Relaxed structures: CrRh3

The amount of Ni in CrRh3 was varied, by putting it in place of one Cr atom in cells of 24 and 16 atoms. In each cell the atoms and the lattice relaxed.

CrRh3 (P63/mmc), spin-polarized, relaxed in PBEsol (VASP):
{"group": "P6_3/mmc", "cell": {"a": 5.326, "c": 4.212}, "sites": [["Cr", "2d", "1/3", "2/3", 0.75], ["Rh", "6h", 0.1689, 0.3379, 0.25]]}

Ni substituting for Cr in CrRh3 (P63/mmc), 16.7% Ni, spin-polarized, relaxed in PBEsol (VASP):
{"group": "R32", "cell": {"a": 9.207, "c": 12.669}, "sites": [["Cr", "6c", 0, 0, 0.168], ["Cr", "9d", 0, 0.3329, 0], ["Ni", "3b", 0, 0, 0.5], ["Rh", "9d", 0, 0.8355, 0], ["Rh", "9e", 0, 0.4986, 0.5], ["Rh", "18f", 0.0009, 0.836, 0.6679], ["Rh", "18f", 0.0019, 0.4988, 0.8335]]}

Ni substituting for Cr in CrRh3 (P63/mmc), 25% Ni, spin-polarized, relaxed in PBEsol (VASP):
{"group": "P-6m2", "cell": {"a": 5.32, "c": 8.451}, "sites": [["Cr", "1b", 0, 0, 0.5], ["Cr", "2h", "1/3", "2/3", 0.25], ["Ni", "1a", 0, 0, 0], ["Rh", "3j", 0.0033, 0.5017, 0], ["Rh", "3k", 0.0033, 0.5016, 0.5], ["Rh", "6n", 0.3287, 0.1644, 0.2521]]}
